Monoclinic Sr3Pd3Ga2Sn from first principles

This crystal was modelled from SrPdIn (P-62m) by replacing In by Ga, then replacing 33.3% of the Ga by Sn in an ordered pattern, then rearranging the Sn and Ga atoms into a pattern of space group Cm.

Structure relaxed by r2SCAN in our DFT code. Also run on that structure: the hybrid HSE06 (our DFT code). Relaxed separately: PBEsol (our DFT code) and the machine-learned potential SevenNet-l3i5.

Computing times, on virtual CPUs of a shared AMD EPYC server
Method | k-points | One run
r2SCAN (our DFT code) | 5×5×5 | 3.7 min on 2 CPUs
r2SCAN (VASP) | 5×5×5 | not given
PBEsol (our DFT code) | 5×5×5 | 2.1 min on 2 CPUs
HSE06 (our DFT code) | 5×5×5 | 2.2 min on 16 CPUs
SevenNet-l3i5 | n/a | under 1 s on 1 CPU
One run is the wall time to compute the 18-atom cell from scratch, at fixed geometry with those k-points, plus any analysis of its bands, orbitals and charges, which differs between methods.

HSE06 tends to make a metal's bands too wide and its moments too large, so a GGA is often nearer to measurement. The density of states is a broadened average over interpolated bands, and can be 20% or more from the value at the Fermi level itself.

The crystal is monoclinic, Cm (No. 8), with a = 14.702 Å, b = 8.838 Å, c = 7.535 Å, β = 120.5°. Its sites are Sr 4b (0.2503, 0.274, 0.591), 4b (0.4666, 0.218, 0.421), 4b (0.0339, 0.221, 0.988); Pd 4b (0.2520, 0.252, 0.014), 2a (0.9246, 0, 0.584), 2a (0.4283, 0, 0.710), 2a (0.0727, 0, 0.338), 2a (0.5648, 0, 0.222); Sn 2a (0.2513, 0, 0.273), 2a (0.1416, 0, 0.762); Ga 2a (0.7468, 0, 0.246), 2a (0.6375, 0, 0.840), 2a (0.8650, 0, 0.073), 2a (0.3619, 0, 0.989).

Method | Formation energy (eV/atom) | Volume per atom (Å³) | Density of states within 0.4 eV of E_F (states/eV per atom)
r2SCAN | −0.680 | 23.42 | 0.40
HSE06 | n/a | n/a | 0.33
PBEsol | −0.649 | 22.67 | 0.46
SevenNet-l3i5 | −0.654 | 24.14 | n/a

It has no band gap in r2SCAN. It has none in HSE06 either.